Relaxed structures: BaGeAs2O8

Biaxial strain was applied to BaGeAs2O8 in the (001) plane. Positive strain is tensile. Indices refer to the conventional cell of the ordered crystal (C2/m). The atoms and the rest of the lattice relaxed, so that the only stress is the imposed one.

BaGeAs2O8 (C2/m), -1% biaxial strain in the (001) plane, relaxed in HSE06 (doubtful: two programs disagree under PBEsol):
{"group": "C2/m", "cell": {"a": 8.101, "b": 5.263, "c": 7.885, "beta": 94.5}, "sites": [["As", "4i", 0.1312, 0.5, 0.3065], ["Ba", "2a", 0, 0, 0], ["Ge", "2c", 0, 0, 0.5], ["O", "4i", 0.1875, 0.5, 0.1092], ["O", "4i", 0.2272, 0, 0.5278], ["O", "8j", 0.0076, 0.2418, 0.3232]]}

BaGeAs2O8 (C2/m), -1% biaxial strain in the (001) plane, relaxed in PBEsol (doubtful: two programs disagree under PBEsol):
{"group": "C2/m", "cell": {"a": 8.014, "b": 5.283, "c": 7.815, "beta": 95.02}, "sites": [["As", "4i", 0.1283, 0.5, 0.3047], ["Ba", "2a", 0, 0, 0], ["Ge", "2c", 0, 0, 0.5], ["O", "4i", 0.1858, 0.5, 0.1045], ["O", "4i", 0.2318, 0, 0.5204], ["O", "8j", 0.0007, 0.2407, 0.3188]]}

BaGeAs2O8 (C2/m), -0.5% biaxial strain in the (001) plane, relaxed in HSE06 (doubtful: two programs disagree under PBEsol):
{"group": "C2/m", "cell": {"a": 8.142, "b": 5.29, "c": 7.862, "beta": 94.37}, "sites": [["As", "4i", 0.1317, 0.5, 0.3065], ["Ba", "2a", 0, 0, 0], ["Ge", "2c", 0, 0, 0.5], ["O", "4i", 0.1879, 0.5, 0.1086], ["O", "4i", 0.2263, 0, 0.5286], ["O", "8j", 0.009, 0.2422, 0.3235]]}

BaGeAs2O8 (C2/m), -0.5% biaxial strain in the (001) plane, relaxed in PBEsol (doubtful: two programs disagree under PBEsol):
{"group": "C2/m", "cell": {"a": 8.054, "b": 5.309, "c": 7.793, "beta": 94.89}, "sites": [["As", "4i", 0.1288, 0.5, 0.3048], ["Ba", "2a", 0, 0, 0], ["Ge", "2c", 0, 0, 0.5], ["O", "4i", 0.1863, 0.5, 0.104], ["O", "4i", 0.231, 0, 0.5209], ["O", "8j", 0.002, 0.2411, 0.319]]}

BaGeAs2O8 (C2/m), -0.5% biaxial strain in the (001) plane, relaxed in r2SCAN (doubtful: two programs disagree under PBEsol):
{"group": "C2/m", "cell": {"a": 8.066, "b": 5.297, "c": 7.835, "beta": 95.11}, "sites": [["As", "4i", 0.1283, 0.5, 0.3063], ["Ba", "2a", 0, 0, 0], ["Ge", "2c", 0, 0, 0.5], ["O", "4i", 0.1846, 0.5, 0.1076], ["O", "4i", 0.2293, 0, 0.524], ["O", "8j", 0.0034, 0.2422, 0.322]]}

BaGeAs2O8 (C2/m), +0.5% biaxial strain in the (001) plane, relaxed in HSE06 (doubtful: two programs disagree under PBEsol):
{"group": "C2/m", "cell": {"a": 8.224, "b": 5.343, "c": 7.819, "beta": 94.1}, "sites": [["As", "4i", 0.1329, 0.5, 0.3064], ["Ba", "2a", 0, 0, 0], ["Ge", "2c", 0, 0, 0.5], ["O", "4i", 0.1887, 0.5, 0.1073], ["O", "4i", 0.2245, 0, 0.5302], ["O", "8j", 0.0119, 0.243, 0.3239]]}

BaGeAs2O8 (C2/m), +0.5% biaxial strain in the (001) plane, relaxed in PBEsol (doubtful: two programs disagree under PBEsol):
{"group": "C2/m", "cell": {"a": 8.135, "b": 5.363, "c": 7.749, "beta": 94.63}, "sites": [["As", "4i", 0.1299, 0.5, 0.3049], ["Ba", "2a", 0, 0, 0], ["Ge", "2c", 0, 0, 0.5], ["O", "4i", 0.1874, 0.5, 0.103], ["O", "4i", 0.2292, 0, 0.5221], ["O", "8j", 0.0048, 0.242, 0.3194]]}

BaGeAs2O8 (C2/m), +0.5% biaxial strain in the (001) plane, relaxed in r2SCAN (doubtful: two programs disagree under PBEsol):
{"group": "C2/m", "cell": {"a": 8.147, "b": 5.35, "c": 7.791, "beta": 94.86}, "sites": [["As", "4i", 0.1293, 0.5, 0.3063], ["Ba", "2a", 0, 0, 0], ["Ge", "2c", 0, 0, 0.5], ["O", "4i", 0.1854, 0.5, 0.1065], ["O", "4i", 0.2276, 0, 0.5254], ["O", "8j", 0.0061, 0.243, 0.3224]]}

BaGeAs2O8 (C2/m), +1% biaxial strain in the (001) plane, relaxed in HSE06 (doubtful: two programs disagree under PBEsol):
{"group": "C2/m", "cell": {"a": 8.265, "b": 5.369, "c": 7.798, "beta": 93.97}, "sites": [["As", "4i", 0.1334, 0.5, 0.3063], ["Ba", "2a", 0, 0, 0], ["Ge", "2c", 0, 0, 0.5], ["O", "4i", 0.1891, 0.5, 0.1067], ["O", "4i", 0.2235, 0, 0.5311], ["O", "8j", 0.0134, 0.2434, 0.3242]]}

BaGeAs2O8 (C2/m), +1% biaxial strain in the (001) plane, relaxed in PBEsol (doubtful: two programs disagree under PBEsol):
{"group": "C2/m", "cell": {"a": 8.176, "b": 5.389, "c": 7.728, "beta": 94.5}, "sites": [["As", "4i", 0.1305, 0.5, 0.3049], ["Ba", "2a", 0, 0, 0], ["Ge", "2c", 0, 0, 0.5], ["O", "4i", 0.1879, 0.5, 0.1025], ["O", "4i", 0.2283, 0, 0.5228], ["O", "8j", 0.0062, 0.2424, 0.3196]]}

BaGeAs2O8 (C2/m), +1% biaxial strain in the (001) plane, relaxed in r2SCAN (doubtful: two programs disagree under PBEsol):
{"group": "C2/m", "cell": {"a": 8.187, "b": 5.377, "c": 7.77, "beta": 94.74}, "sites": [["As", "4i", 0.1299, 0.5, 0.3063], ["Ba", "2a", 0, 0, 0], ["Ge", "2c", 0, 0, 0.5], ["O", "4i", 0.1858, 0.5, 0.1059], ["O", "4i", 0.2267, 0, 0.5261], ["O", "8j", 0.0075, 0.2434, 0.3227]]}

BaGeAs2O8 (C2/m), +1% biaxial strain in the (001) plane, other dimensions held, relaxed in HSE06 (doubtful: two programs disagree under PBEsol):
{"group": "C2/m", "cell": {"a": 8.265, "b": 5.369, "c": 7.84, "beta": 94.29}, "sites": [["As", "4i", 0.1329, 0.5, 0.3067], ["Ba", "2a", 0, 0, 0], ["Ge", "2c", 0, 0, 0.5], ["O", "4i", 0.1882, 0.5, 0.1081], ["O", "4i", 0.2234, 0, 0.5313], ["O", "8j", 0.013, 0.2433, 0.3245]]}

BaGeAs2O8 (C2/m), +1% biaxial strain in the (001) plane, other dimensions held, relaxed in PBEsol (doubtful: two programs disagree under PBEsol):
{"group": "C2/m", "cell": {"a": 8.176, "b": 5.389, "c": 7.77, "beta": 94.82}, "sites": [["As", "4i", 0.13, 0.5, 0.3051], ["Ba", "2a", 0, 0, 0], ["Ge", "2c", 0, 0, 0.5], ["O", "4i", 0.1871, 0.5, 0.1039], ["O", "4i", 0.2282, 0, 0.5232], ["O", "8j", 0.0059, 0.2422, 0.3198]]}

BaGeAs2O8 (C2/m), +1% biaxial strain in the (001) plane, other dimensions held, relaxed in r2SCAN (doubtful: two programs disagree under PBEsol):
{"group": "C2/m", "cell": {"a": 8.187, "b": 5.377, "c": 7.814, "beta": 95.03}, "sites": [["As", "4i", 0.1293, 0.5, 0.3066], ["Ba", "2a", 0, 0, 0], ["Ge", "2c", 0, 0, 0.5], ["O", "4i", 0.185, 0.5, 0.1073], ["O", "4i", 0.2266, 0, 0.5264], ["O", "8j", 0.0072, 0.2432, 0.323]]}
